Relaxed structures: Hf3Ta2S6Se4

Biaxial strain was applied to Hf3Ta2S6Se4 in the (0001) plane. Positive strain is tensile. The atoms and the rest of the lattice relaxed, so that the only stress is the imposed one.

Hf3Ta2S6Se4 (P3m1), -1.2% biaxial strain in the (0001) plane, relaxed in PBE+D3(BJ) (GPAW):
{"group": "P3m1", "cell": {"a": 3.501, "c": 29.558}, "sites": [["Hf", "1a", 0, 0, 0.4008], ["Hf", "1a", 0, 0, 0.6042], ["Hf", "1a", 0, 0, 0.7989], ["S", "1b", "1/3", "2/3", 0.0503], ["S", "1b", "1/3", "2/3", 0.2494], ["S", "1b", "1/3", "2/3", 0.451], ["S", "1b", "1/3", "2/3", 0.6544], ["S", "1c", "2/3", "1/3", 0.7488], ["S", "1c", "2/3", "1/3", 0.9508], ["Se", "1b", "1/3", "2/3", 0.8565], ["Se", "1c", "2/3", "1/3", 0.1442], ["Se", "1c", "2/3", "1/3", 0.3433], ["Se", "1c", "2/3", "1/3", 0.5466], ["Ta", "1a", 0, 0, 0.0004], ["Ta", "1a", 0, 0, 0.2003]]}

Hf3Ta2S6Se4 (P3m1), +1.2% biaxial strain in the (0001) plane, relaxed in PBE+D3(BJ) (GPAW):
{"group": "P3m1", "cell": {"a": 3.586, "c": 29.261}, "sites": [["Hf", "1a", 0, 0, 0.4004], ["Hf", "1a", 0, 0, 0.6044], ["Hf", "1a", 0, 0, 0.7994], ["S", "1b", "1/3", "2/3", 0.0498], ["S", "1b", "1/3", "2/3", 0.2481], ["S", "1b", "1/3", "2/3", 0.4498], ["S", "1b", "1/3", "2/3", 0.6537], ["S", "1c", "2/3", "1/3", 0.7501], ["S", "1c", "2/3", "1/3", 0.952], ["Se", "1b", "1/3", "2/3", 0.8563], ["Se", "1c", "2/3", "1/3", 0.1444], ["Se", "1c", "2/3", "1/3", 0.3435], ["Se", "1c", "2/3", "1/3", 0.5475], ["Ta", "1a", 0, 0, 0.0008], ["Ta", "1a", 0, 0, 0.1998]]}

Hf3Ta2S6Se4 (P3m1), +2.4% biaxial strain in the (0001) plane, relaxed in PBE+D3(BJ) (GPAW):
{"group": "P3m1", "cell": {"a": 3.629, "c": 29.111}, "sites": [["Hf", "1a", 0, 0, 0.4003], ["Hf", "1a", 0, 0, 0.6044], ["Hf", "1a", 0, 0, 0.7996], ["S", "1b", "1/3", "2/3", 0.0496], ["S", "1b", "1/3", "2/3", 0.2474], ["S", "1b", "1/3", "2/3", 0.4492], ["S", "1b", "1/3", "2/3", 0.6533], ["S", "1c", "2/3", "1/3", 0.7507], ["S", "1c", "2/3", "1/3", 0.9526], ["Se", "1b", "1/3", "2/3", 0.8562], ["Se", "1c", "2/3", "1/3", 0.1445], ["Se", "1c", "2/3", "1/3", 0.3437], ["Se", "1c", "2/3", "1/3", 0.5478], ["Ta", "1a", 0, 0, 0.001], ["Ta", "1a", 0, 0, 0.1997]]}

Hf3Ta2S6Se4 (P3m1), +2.4% biaxial strain in the (0001) plane, other dimensions held, relaxed in PBE+D3(BJ) (GPAW):
{"group": "P3m1", "cell": {"a": 3.629, "c": 29.403}, "sites": [["Hf", "1a", 0, 0, 0.4003], ["Hf", "1a", 0, 0, 0.6043], ["Hf", "1a", 0, 0, 0.7995], ["S", "1b", "1/3", "2/3", 0.0492], ["S", "1b", "1/3", "2/3", 0.2471], ["S", "1b", "1/3", "2/3", 0.4488], ["S", "1b", "1/3", "2/3", 0.6528], ["S", "1c", "2/3", "1/3", 0.7511], ["S", "1c", "2/3", "1/3", 0.953], ["Se", "1b", "1/3", "2/3", 0.8557], ["Se", "1c", "2/3", "1/3", 0.1451], ["Se", "1c", "2/3", "1/3", 0.3442], ["Se", "1c", "2/3", "1/3", 0.5482], ["Ta", "1a", 0, 0, 0.001], ["Ta", "1a", 0, 0, 0.1998]]}
